Relaxed structures: TaNb2Au6Ga3

In TaNb2Au6Ga3, every Ga atom was replaced by Al, In or Pb. Each began in the structure of TaNb2Au6Ga3, and the atoms and the lattice relaxed within its symmetry.

TaNb2Au6Ga3 (Cmmm), relaxed in SOGGA (VASP):
{"group": "Cmmm", "cell": {"a": 4.161, "b": 12.475, "c": 7.629}, "sites": [["Au", "4k", 0, 0, 0.2542], ["Au", "8n", 0, 0.3338, 0.2559], ["Ga", "2c", 0, 0.5, 0.5], ["Ga", "4j", 0, 0.1664, 0.5], ["Nb", "4i", 0, 0.1672, 0], ["Ta", "2b", 0, 0.5, 0]]}

TaNb2Au6Ga3 (Cmmm), relaxed in HSEsol (our DFT code):
{"group": "Cmmm", "cell": {"a": 4.169, "b": 12.485, "c": 7.631}, "sites": [["Au", "4k", 0, 0, 0.2557], ["Au", "8n", 0, 0.3338, 0.258], ["Ga", "2c", 0, 0.5, 0.5], ["Ga", "4j", 0, 0.1662, 0.5], ["Nb", "4i", 0, 0.1673, 0], ["Ta", "2b", 0, 0.5, 0]]}

TaNb2Au6Ga3 (Cmmm), relaxed in LDA (SIESTA):
{"group": "Cmmm", "cell": {"a": 4.151, "b": 12.443, "c": 7.595}, "sites": [["Au", "4k", 0, 0, 0.2549], ["Au", "8n", 0, 0.3336, 0.256], ["Ga", "2c", 0, 0.5, 0.5], ["Ga", "4j", 0, 0.1666, 0.5], ["Nb", "4i", 0, 0.1667, 0], ["Ta", "2b", 0, 0.5, 0]]}

TaNb2Au6Al3 (Cmmm), relaxed in PBEsol (our DFT code):
{"group": "Cmmm", "cell": {"a": 4.217, "b": 12.638, "c": 7.383}, "sites": [["Al", "2c", 0, 0.5, 0.5], ["Al", "4j", 0, 0.1665, 0.5], ["Au", "4k", 0, 0, 0.2662], ["Au", "8n", 0, 0.3338, 0.2681], ["Nb", "4i", 0, 0.1668, 0], ["Ta", "2b", 0, 0.5, 0]]}

TaNb2Au6Al3 (Cmmm), relaxed in SOGGA (VASP):
{"group": "Cmmm", "cell": {"a": 4.199, "b": 12.583, "c": 7.368}, "sites": [["Al", "2c", 0, 0.5, 0.5], ["Al", "4j", 0, 0.1665, 0.5], ["Au", "4k", 0, 0, 0.2659], ["Au", "8n", 0, 0.3337, 0.2676], ["Nb", "4i", 0, 0.1669, 0], ["Ta", "2b", 0, 0.5, 0]]}

TaNb2Au6Al3 (Cmmm), relaxed in HSE06 (our DFT code):
{"group": "Cmmm", "cell": {"a": 4.238, "b": 12.686, "c": 7.426}, "sites": [["Al", "2c", 0, 0.5, 0.5], ["Al", "4j", 0, 0.1664, 0.5], ["Au", "4k", 0, 0, 0.2676], ["Au", "8n", 0, 0.3338, 0.2696], ["Nb", "4i", 0, 0.1669, 0], ["Ta", "2b", 0, 0.5, 0]]}

TaNb2Au6Al3 (Cmmm), relaxed in HSEsol (our DFT code):
{"group": "Cmmm", "cell": {"a": 4.206, "b": 12.591, "c": 7.372}, "sites": [["Al", "2c", 0, 0.5, 0.5], ["Al", "4j", 0, 0.1664, 0.5], ["Au", "4k", 0, 0, 0.2674], ["Au", "8n", 0, 0.3338, 0.2694], ["Nb", "4i", 0, 0.1669, 0], ["Ta", "2b", 0, 0.5, 0]]}

TaNb2Au6In3 (Cmmm), relaxed in PBEsol (our DFT code):
{"group": "Cmmm", "cell": {"a": 4.259, "b": 12.767, "c": 7.983}, "sites": [["Au", "4k", 0, 0, 0.2366], ["Au", "8n", 0, 0.3341, 0.2377], ["In", "2c", 0, 0.5, 0.5], ["In", "4j", 0, 0.1667, 0.5], ["Nb", "4i", 0, 0.1671, 0], ["Ta", "2b", 0, 0.5, 0]]}

TaNb2Au6In3 (Cmmm), relaxed in SOGGA (VASP):
{"group": "Cmmm", "cell": {"a": 4.242, "b": 12.715, "c": 7.933}, "sites": [["Au", "4k", 0, 0, 0.2378], ["Au", "8n", 0, 0.334, 0.2387], ["In", "2c", 0, 0.5, 0.5], ["In", "4j", 0, 0.1667, 0.5], ["Nb", "4i", 0, 0.1671, 0], ["Ta", "2b", 0, 0.5, 0]]}

TaNb2Au6In3 (Cmmm), relaxed in HSE06 (our DFT code):
{"group": "Cmmm", "cell": {"a": 4.303, "b": 12.888, "c": 7.968}, "sites": [["Au", "4k", 0, 0, 0.2386], ["Au", "8n", 0, 0.3341, 0.2395], ["In", "2c", 0, 0.5, 0.5], ["In", "4j", 0, 0.1667, 0.5], ["Nb", "4i", 0, 0.1669, 0], ["Ta", "2b", 0, 0.5, 0]]}

TaNb2Au6In3 (Cmmm), relaxed in HSEsol (our DFT code):
{"group": "Cmmm", "cell": {"a": 4.264, "b": 12.775, "c": 7.879}, "sites": [["Au", "4k", 0, 0, 0.2398], ["Au", "8n", 0, 0.334, 0.2407], ["In", "2c", 0, 0.5, 0.5], ["In", "4j", 0, 0.1667, 0.5], ["Nb", "4i", 0, 0.167, 0], ["Ta", "2b", 0, 0.5, 0]]}

TaNb2Au6Pb3 (Cmmm), relaxed in PBEsol (our DFT code):
{"group": "Cmmm", "cell": {"a": 4.308, "b": 12.919, "c": 8.54}, "sites": [["Au", "4k", 0, 0, 0.2153], ["Au", "8n", 0, 0.3343, 0.2162], ["Nb", "4i", 0, 0.1674, 0], ["Pb", "2c", 0, 0.5, 0.5], ["Pb", "4j", 0, 0.1666, 0.5], ["Ta", "2b", 0, 0.5, 0]]}

TaNb2Au6Pb3 (Cmmm), relaxed in SOGGA (VASP):
{"group": "Cmmm", "cell": {"a": 4.286, "b": 12.856, "c": 8.483}, "sites": [["Au", "4k", 0, 0, 0.2169], ["Au", "8n", 0, 0.3341, 0.2176], ["Nb", "4i", 0, 0.1673, 0], ["Pb", "2c", 0, 0.5, 0.5], ["Pb", "4j", 0, 0.1666, 0.5], ["Ta", "2b", 0, 0.5, 0]]}

TaNb2Au6Pb3 (Cmmm), relaxed in r2SCAN+SOC (our DFT code):
{"group": "Cmmm", "cell": {"a": 4.31, "b": 12.949, "c": 8.757}, "sites": [["Au", "4k", 0, 0, 0.2116], ["Au", "8n", 0, 0.3345, 0.2126], ["Nb", "4i", 0, 0.1672, 0], ["Pb", "2c", 0, 0.5, 0.5], ["Pb", "4j", 0, 0.1667, 0.5], ["Ta", "2b", 0, 0.5, 0]]}

TaNb2Au6Pb3 (Cmmm), relaxed in HSE06 (our DFT code):
{"group": "Cmmm", "cell": {"a": 4.328, "b": 12.97, "c": 8.67}, "sites": [["Au", "4k", 0, 0, 0.2158], ["Au", "8n", 0, 0.3342, 0.2162], ["Nb", "4i", 0, 0.1671, 0], ["Pb", "2c", 0, 0.5, 0.5], ["Pb", "4j", 0, 0.1666, 0.5], ["Ta", "2b", 0, 0.5, 0]]}

TaNb2Au6Pb3 (Cmmm), relaxed in HSEsol (our DFT code):
{"group": "Cmmm", "cell": {"a": 4.286, "b": 12.849, "c": 8.557}, "sites": [["Au", "4k", 0, 0, 0.2174], ["Au", "8n", 0, 0.3342, 0.2179], ["Nb", "4i", 0, 0.1672, 0], ["Pb", "2c", 0, 0.5, 0.5], ["Pb", "4j", 0, 0.1667, 0.5], ["Ta", "2b", 0, 0.5, 0]]}

TaNb2Au6Pb3 (Cmmm), relaxed in LDA (SIESTA):
{"group": "Cmmm", "cell": {"a": 4.28, "b": 12.835, "c": 8.353}, "sites": [["Au", "4k", 0, 0, 0.2185], ["Au", "8n", 0, 0.3338, 0.2185], ["Nb", "4i", 0, 0.1666, 0], ["Pb", "2c", 0, 0.5, 0.5], ["Pb", "4j", 0, 0.1666, 0.5], ["Ta", "2b", 0, 0.5, 0]]}

TaNb2Au6Pb3 (Cmmm), held on the lattice of TaNb2Au6Ga3, relaxed in r2SCAN (our DFT code):
{"group": "Cmmm", "cell": {"a": 4.206, "b": 12.596, "c": 7.742}, "sites": [["Au", "4k", 0, 0, 0.2305], ["Au", "8n", 0, 0.3339, 0.2311], ["Nb", "4i", 0, 0.1671, 0], ["Pb", "2c", 0, 0.5, 0.5], ["Pb", "4j", 0, 0.1667, 0.5], ["Ta", "2b", 0, 0.5, 0]]}

TaNb2Au6Pb3 (Cmmm), held on the lattice of TaNb2Au6Ga3, relaxed in PBEsol (our DFT code):
{"group": "Cmmm", "cell": {"a": 4.184, "b": 12.543, "c": 7.663}, "sites": [["Au", "4k", 0, 0, 0.2307], ["Au", "8n", 0, 0.3338, 0.2313], ["Nb", "4i", 0, 0.1672, 0], ["Pb", "2c", 0, 0.5, 0.5], ["Pb", "4j", 0, 0.1667, 0.5], ["Ta", "2b", 0, 0.5, 0]]}

TaNb2Au6Pb3 (Cmmm), held on the lattice of TaNb2Au6Ga3, relaxed in SOGGA (VASP):
{"group": "Cmmm", "cell": {"a": 4.16, "b": 12.474, "c": 7.63}, "sites": [["Au", "4k", 0, 0, 0.2315], ["Au", "8n", 0, 0.3337, 0.232], ["Nb", "4i", 0, 0.1672, 0], ["Pb", "2c", 0, 0.5, 0.5], ["Pb", "4j", 0, 0.1666, 0.5], ["Ta", "2b", 0, 0.5, 0]]}

TaNb2Au6Pb3 (Cmmm), held on the lattice of TaNb2Au6Ga3, relaxed in HSE06 (our DFT code):
{"group": "Cmmm", "cell": {"a": 4.206, "b": 12.587, "c": 7.723}, "sites": [["Au", "4k", 0, 0, 0.2318], ["Au", "8n", 0, 0.3339, 0.2325], ["Nb", "4i", 0, 0.1674, 0], ["Pb", "2c", 0, 0.5, 0.5], ["Pb", "4j", 0, 0.1666, 0.5], ["Ta", "2b", 0, 0.5, 0]]}

TaNb2Au6Pb3 (Cmmm), held on the lattice of TaNb2Au6Ga3, relaxed in HSEsol (our DFT code):
{"group": "Cmmm", "cell": {"a": 4.167, "b": 12.487, "c": 7.632}, "sites": [["Au", "4k", 0, 0, 0.2328], ["Au", "8n", 0, 0.3338, 0.2335], ["Nb", "4i", 0, 0.1674, 0], ["Pb", "2c", 0, 0.5, 0.5], ["Pb", "4j", 0, 0.1666, 0.5], ["Ta", "2b", 0, 0.5, 0]]}
